Relaxed structures: CoPtNi2Si5

Biaxial strain was applied to CoPtNi2Si5 in the (001) plane. Positive strain is tensile. Indices refer to the conventional cell of the ordered crystal (Imm2). On the tetragonal axes of the simpler crystal in which Co and Ni aren't told apart, (001) is of the type {001}. The atoms and the rest of the lattice relaxed, so that the only stress is the imposed one.

CoPtNi2Si5 (Imm2), +1.5% biaxial strain in the (001) plane, relaxed in r2SCAN (VASP):
{"group": "Imm2", "cell": {"a": 3.835, "b": 3.845, "c": 16.37}, "sites": [["Co", "2b", 0, 0.5, 0.3208], ["Ni", "2b", 0, 0.5, 0.0133], ["Ni", "2b", 0, 0.5, 0.6657], ["Pt", "2a", 0, 0, 0.9168], ["Si", "2a", 0, 0, 0.0838], ["Si", "2a", 0, 0, 0.2469], ["Si", "2a", 0, 0, 0.4142], ["Si", "2a", 0, 0, 0.5886], ["Si", "2a", 0, 0, 0.75]]}

CoPtNi2Si5 (Imm2), +1.5% biaxial strain in the (001) plane, relaxed in PBEsol (VASP):
{"group": "Imm2", "cell": {"a": 3.838, "b": 3.848, "c": 16.287}, "sites": [["Co", "2a", 0, 0, 0.3213], ["Ni", "2a", 0, 0, 0.0128], ["Ni", "2a", 0, 0, 0.6658], ["Pt", "2b", 0, 0.5, 0.9168], ["Si", "2b", 0, 0.5, 0.0831], ["Si", "2b", 0, 0.5, 0.247], ["Si", "2b", 0, 0.5, 0.4142], ["Si", "2b", 0, 0.5, 0.5884], ["Si", "2b", 0, 0.5, 0.7506]]}

CoPtNi2Si5 (Imm2), +3% biaxial strain in the (001) plane, relaxed in r2SCAN (VASP):
{"group": "Imm2", "cell": {"a": 3.892, "b": 3.902, "c": 16.062}, "sites": [["Co", "2b", 0, 0.5, 0.3212], ["Ni", "2b", 0, 0.5, 0.0132], ["Ni", "2b", 0, 0.5, 0.6655], ["Pt", "2a", 0, 0, 0.9169], ["Si", "2a", 0, 0, 0.0832], ["Si", "2a", 0, 0, 0.2471], ["Si", "2a", 0, 0, 0.4145], ["Si", "2a", 0, 0, 0.588], ["Si", "2a", 0, 0, 0.7504]]}

CoPtNi2Si5 (Imm2), +3% biaxial strain in the (001) plane, relaxed in PBEsol (VASP):
{"group": "Imm2", "cell": {"a": 3.895, "b": 3.905, "c": 15.988}, "sites": [["Co", "2a", 0, 0, 0.3216], ["Ni", "2a", 0, 0, 0.0127], ["Ni", "2a", 0, 0, 0.6656], ["Pt", "2b", 0, 0.5, 0.9169], ["Si", "2b", 0, 0.5, 0.0826], ["Si", "2b", 0, 0.5, 0.2471], ["Si", "2b", 0, 0.5, 0.4146], ["Si", "2b", 0, 0.5, 0.5879], ["Si", "2b", 0, 0.5, 0.751]]}

CoPtNi2Si5 (Imm2), +4.5% biaxial strain in the (001) plane, relaxed in r2SCAN (VASP):
{"group": "Imm2", "cell": {"a": 3.948, "b": 3.959, "c": 15.794}, "sites": [["Co", "2a", 0, 0, 0.3215], ["Ni", "2a", 0, 0, 0.0131], ["Ni", "2a", 0, 0, 0.6654], ["Pt", "2b", 0, 0.5, 0.917], ["Si", "2b", 0, 0.5, 0.0828], ["Si", "2b", 0, 0.5, 0.2471], ["Si", "2b", 0, 0.5, 0.4147], ["Si", "2b", 0, 0.5, 0.5876], ["Si", "2b", 0, 0.5, 0.7508]]}

CoPtNi2Si5 (Imm2), +4.5% biaxial strain in the (001) plane, relaxed in PBEsol (VASP):
{"group": "Imm2", "cell": {"a": 3.951, "b": 3.961, "c": 15.724}, "sites": [["Co", "2b", 0, 0.5, 0.3218], ["Ni", "2b", 0, 0.5, 0.0127], ["Ni", "2b", 0, 0.5, 0.6655], ["Pt", "2a", 0, 0, 0.917], ["Si", "2a", 0, 0, 0.0822], ["Si", "2a", 0, 0, 0.2471], ["Si", "2a", 0, 0, 0.4148], ["Si", "2a", 0, 0, 0.5876], ["Si", "2a", 0, 0, 0.7513]]}

CoPtNi2Si5 (Imm2), +4.5% biaxial strain in the (001) plane, other dimensions held, relaxed in r2SCAN (VASP):
{"group": "Imm2", "cell": {"a": 3.948, "b": 3.959, "c": 16.711}, "sites": [["Co", "2a", 0, 0, 0.3204], ["Ni", "2a", 0, 0, 0.0139], ["Ni", "2a", 0, 0, 0.6658], ["Pt", "2b", 0, 0.5, 0.9168], ["Si", "2b", 0, 0.5, 0.0829], ["Si", "2b", 0, 0.5, 0.2467], ["Si", "2b", 0, 0.5, 0.413], ["Si", "2b", 0, 0.5, 0.5894], ["Si", "2b", 0, 0.5, 0.7511]]}

CoPtNi2Si5 (Imm2), +4.5% biaxial strain in the (001) plane, other dimensions held, relaxed in PBEsol (VASP):
{"group": "Imm2", "cell": {"a": 3.951, "b": 3.961, "c": 16.619}, "sites": [["Co", "2b", 0, 0.5, 0.321], ["Ni", "2b", 0, 0.5, 0.0131], ["Ni", "2b", 0, 0.5, 0.6659], ["Pt", "2a", 0, 0, 0.9167], ["Si", "2a", 0, 0, 0.0821], ["Si", "2a", 0, 0, 0.2468], ["Si", "2a", 0, 0, 0.4134], ["Si", "2a", 0, 0, 0.5891], ["Si", "2a", 0, 0, 0.7518]]}
